Relaxed structures: BaMgZn2

A uniaxial stress strained BaMgZn2 along [0001]. Positive strain is tensile. Indices refer to the conventional cell of the ordered crystal (R3m). The atoms and the rest of the lattice relaxed, so that the only stress is the imposed one.

BaMgZn2 (R3m), relaxed in PBEsol (our DFT code):
{"group": "R3m", "cell": {"a": 4.451, "c": 18.485}, "sites": [["Ba", "3a", 0, 0, 0.0015], ["Mg", "3a", 0, 0, 0.1908], ["Zn", "3a", 0, 0, 0.4691], ["Zn", "3a", 0, 0, 0.7991]]}

BaMgZn2 (R3m), relaxed in LDA (GPAW):
{"group": "R3m", "cell": {"a": 4.372, "c": 18.249}, "sites": [["Ba", "3a", 0, 0, 0.999], ["Mg", "3a", 0, 0, 0.8093], ["Zn", "3a", 0, 0, 0.2009], ["Zn", "3a", 0, 0, 0.5303]]}

BaMgZn2 (R3m), relaxed in r2SCAN+SOC (our DFT code):
{"group": "R3m", "cell": {"a": 4.5, "c": 18.789}, "sites": [["Ba", "3a", 0, 0, 0.9994], ["Mg", "3a", 0, 0, 0.8118], ["Zn", "3a", 0, 0, 0.1995], ["Zn", "3a", 0, 0, 0.5287]]}

BaMgZn2 (R3m), relaxed in HSE06 (our DFT code):
{"group": "R3m", "cell": {"a": 4.618, "c": 18.438}, "sites": [["Ba", "3a", 0, 0, 0.0002], ["Mg", "3a", 0, 0, 0.8126], ["Zn", "3a", 0, 0, 0.1984], ["Zn", "3a", 0, 0, 0.5284]]}

BaMgZn2 (R3m), -2% uniaxial strain along [0001], relaxed in r2SCAN (our DFT code):
{"group": "R3m", "cell": {"a": 4.516, "c": 18.408}, "sites": [["Ba", "3a", 0, 0, 0.0007], ["Mg", "3a", 0, 0, 0.812], ["Zn", "3a", 0, 0, 0.1996], ["Zn", "3a", 0, 0, 0.5273]]}

BaMgZn2 (R3m), -2% uniaxial strain along [0001], relaxed in PBEsol (our DFT code):
{"group": "R3m", "cell": {"a": 4.466, "c": 18.117}, "sites": [["Ba", "3a", 0, 0, 0.0004], ["Mg", "3a", 0, 0, 0.1908], ["Zn", "3a", 0, 0, 0.4702], ["Zn", "3a", 0, 0, 0.799]]}

BaMgZn2 (R3m), -2% uniaxial strain along [0001], relaxed in r2SCAN+SOC (our DFT code):
{"group": "R3m", "cell": {"a": 4.514, "c": 18.412}, "sites": [["Ba", "3a", 0, 0, 0.9994], ["Mg", "3a", 0, 0, 0.1881], ["Zn", "3a", 0, 0, 0.4727], ["Zn", "3a", 0, 0, 0.8004]]}

BaMgZn2 (R3m), -2% uniaxial strain along [0001], relaxed in HSE06 (our DFT code):
{"group": "R3m", "cell": {"a": 4.631, "c": 18.064}, "sites": [["Ba", "3a", 0, 0, 0.9989], ["Mg", "3a", 0, 0, 0.1877], ["Zn", "3a", 0, 0, 0.4727], ["Zn", "3a", 0, 0, 0.8012]]}

BaMgZn2 (R3m), -1% uniaxial strain along [0001], relaxed in r2SCAN (our DFT code):
{"group": "R3m", "cell": {"a": 4.508, "c": 18.595}, "sites": [["Ba", "3a", 0, 0, 0.9999], ["Mg", "3a", 0, 0, 0.1881], ["Zn", "3a", 0, 0, 0.472], ["Zn", "3a", 0, 0, 0.8005]]}

BaMgZn2 (R3m), -1% uniaxial strain along [0001], relaxed in PBEsol (our DFT code):
{"group": "R3m", "cell": {"a": 4.459, "c": 18.302}, "sites": [["Ba", "3a", 0, 0, 0.001], ["Mg", "3a", 0, 0, 0.1908], ["Zn", "3a", 0, 0, 0.4697], ["Zn", "3a", 0, 0, 0.799]]}

BaMgZn2 (R3m), -1% uniaxial strain along [0001], relaxed in r2SCAN+SOC (our DFT code):
{"group": "R3m", "cell": {"a": 4.506, "c": 18.599}, "sites": [["Ba", "3a", 0, 0, 0.0001], ["Mg", "3a", 0, 0, 0.8118], ["Zn", "3a", 0, 0, 0.1996], ["Zn", "3a", 0, 0, 0.528]]}

BaMgZn2 (R3m), -1% uniaxial strain along [0001], relaxed in HSE06 (our DFT code):
{"group": "R3m", "cell": {"a": 4.624, "c": 18.248}, "sites": [["Ba", "3a", 0, 0, 0.0007], ["Mg", "3a", 0, 0, 0.8125], ["Zn", "3a", 0, 0, 0.1986], ["Zn", "3a", 0, 0, 0.5278]]}

BaMgZn2 (R3m), +1% uniaxial strain along [0001], relaxed in r2SCAN (our DFT code):
{"group": "R3m", "cell": {"a": 4.495, "c": 18.971}, "sites": [["Ba", "3a", 0, 0, 0.0012], ["Mg", "3a", 0, 0, 0.1882], ["Zn", "3a", 0, 0, 0.4707], ["Zn", "3a", 0, 0, 0.8005]]}

BaMgZn2 (R3m), +1% uniaxial strain along [0001], relaxed in PBEsol (our DFT code):
{"group": "R3m", "cell": {"a": 4.445, "c": 18.671}, "sites": [["Ba", "3a", 0, 0, 0.0022], ["Mg", "3a", 0, 0, 0.1907], ["Zn", "3a", 0, 0, 0.4686], ["Zn", "3a", 0, 0, 0.7989]]}

BaMgZn2 (R3m), +1% uniaxial strain along [0001], relaxed in r2SCAN+SOC (our DFT code):
{"group": "R3m", "cell": {"a": 4.494, "c": 18.975}, "sites": [["Ba", "3a", 0, 0, 0.0012], ["Mg", "3a", 0, 0, 0.1882], ["Zn", "3a", 0, 0, 0.4706], ["Zn", "3a", 0, 0, 0.8005]]}

BaMgZn2 (R3m), +1% uniaxial strain along [0001], relaxed in HSE06 (our DFT code):
{"group": "R3m", "cell": {"a": 4.611, "c": 18.617}, "sites": [["Ba", "3a", 0, 0, 0.0003], ["Mg", "3a", 0, 0, 0.1874], ["Zn", "3a", 0, 0, 0.471], ["Zn", "3a", 0, 0, 0.8017]]}

BaMgZn2 (R3m), +2% uniaxial strain along [0001], relaxed in r2SCAN (our DFT code):
{"group": "R3m", "cell": {"a": 4.489, "c": 19.159}, "sites": [["Ba", "3a", 0, 0, 0.0019], ["Mg", "3a", 0, 0, 0.1882], ["Zn", "3a", 0, 0, 0.47], ["Zn", "3a", 0, 0, 0.8004]]}

BaMgZn2 (R3m), +2% uniaxial strain along [0001], relaxed in PBEsol (our DFT code):
{"group": "R3m", "cell": {"a": 4.438, "c": 18.856}, "sites": [["Ba", "3a", 0, 0, 0.0028], ["Mg", "3a", 0, 0, 0.1909], ["Zn", "3a", 0, 0, 0.468], ["Zn", "3a", 0, 0, 0.7989]]}

BaMgZn2 (R3m), +2% uniaxial strain along [0001], relaxed in LDA (GPAW):
{"group": "R3m", "cell": {"a": 4.358, "c": 18.615}, "sites": [["Ba", "3a", 0, 0, 0.0023], ["Mg", "3a", 0, 0, 0.1908], ["Zn", "3a", 0, 0, 0.4686], ["Zn", "3a", 0, 0, 0.7989]]}

BaMgZn2 (R3m), +2% uniaxial strain along [0001], relaxed in r2SCAN+SOC (our DFT code):
{"group": "R3m", "cell": {"a": 4.488, "c": 19.163}, "sites": [["Ba", "3a", 0, 0, 0.0019], ["Mg", "3a", 0, 0, 0.1881], ["Zn", "3a", 0, 0, 0.4699], ["Zn", "3a", 0, 0, 0.8005]]}

BaMgZn2 (R3m), +2% uniaxial strain along [0001], relaxed in HSE06 (our DFT code):
{"group": "R3m", "cell": {"a": 4.605, "c": 18.801}, "sites": [["Ba", "3a", 0, 0, 0.9991], ["Mg", "3a", 0, 0, 0.8126], ["Zn", "3a", 0, 0, 0.1983], ["Zn", "3a", 0, 0, 0.5296]]}

BaMgZn2 (R3m), +2% uniaxial strain along [0001], other dimensions held, relaxed in r2SCAN (our DFT code):
{"group": "R3m", "cell": {"a": 4.501, "c": 19.159}, "sites": [["Ba", "3a", 0, 0, 0.0018], ["Mg", "3a", 0, 0, 0.188], ["Zn", "3a", 0, 0, 0.4701], ["Zn", "3a", 0, 0, 0.8006]]}

BaMgZn2 (R3m), +2% uniaxial strain along [0001], other dimensions held, relaxed in PBEsol (our DFT code):
{"group": "R3m", "cell": {"a": 4.451, "c": 18.856}, "sites": [["Ba", "3a", 0, 0, 0.9972], ["Mg", "3a", 0, 0, 0.8094], ["Zn", "3a", 0, 0, 0.201], ["Zn", "3a", 0, 0, 0.5319]]}

BaMgZn2 (R3m), +2% uniaxial strain along [0001], other dimensions held, relaxed in r2SCAN+SOC (our DFT code):
{"group": "R3m", "cell": {"a": 4.499, "c": 19.163}, "sites": [["Ba", "3a", 0, 0, 0.0019], ["Mg", "3a", 0, 0, 0.188], ["Zn", "3a", 0, 0, 0.47], ["Zn", "3a", 0, 0, 0.8006]]}

BaMgZn2 (R3m), +2% uniaxial strain along [0001], other dimensions held, relaxed in HSE06 (our DFT code):
{"group": "R3m", "cell": {"a": 4.618, "c": 18.801}, "sites": [["Ba", "3a", 0, 0, 0.0009], ["Mg", "3a", 0, 0, 0.1873], ["Zn", "3a", 0, 0, 0.4704], ["Zn", "3a", 0, 0, 0.8018]]}
